Relaxed structures: TiCoGa5

In TiCoGa5, one Ti atom in 4 was replaced by Zr or W. All runs used one cell of 28 atoms, in which the atoms and the lattice relaxed.

Zr substituting for Ti in TiCoGa5 (P4/mmm), 1 in 4, relaxed in PBE (GPAW):
{"group": "I4/mmm", "cell": {"a": 8.201, "c": 13.135}, "sites": [["Co", "4d", 0, 0.5, 0.25], ["Co", "4e", 0, 0, 0.2495], ["Ga", "8h", 0.2473, 0.2473, 0.5], ["Ga", "16n", 0, 0.2495, 0.3516], ["Ga", "16n", 0, 0.2528, 0.1504], ["Ti", "2b", 0, 0, 0.5], ["Ti", "4c", 0, 0.5, 0], ["Zr", "2a", 0, 0, 0]]}

W substituting for Ti in TiCoGa5 (P4/mmm), 1 in 4, relaxed in PBE (GPAW):
{"group": "I4/mmm", "cell": {"a": 8.212, "c": 12.897}, "sites": [["Co", "4d", 0, 0.5, 0.25], ["Co", "4e", 0, 0, 0.2475], ["Ga", "8h", 0.2493, 0.2493, 0.5], ["Ga", "16n", 0, 0.2493, 0.352], ["Ga", "16n", 0, 0.2508, 0.1475], ["Ti", "2b", 0, 0, 0.5], ["Ti", "4c", 0, 0.5, 0], ["W", "2a", 0, 0, 0]]}
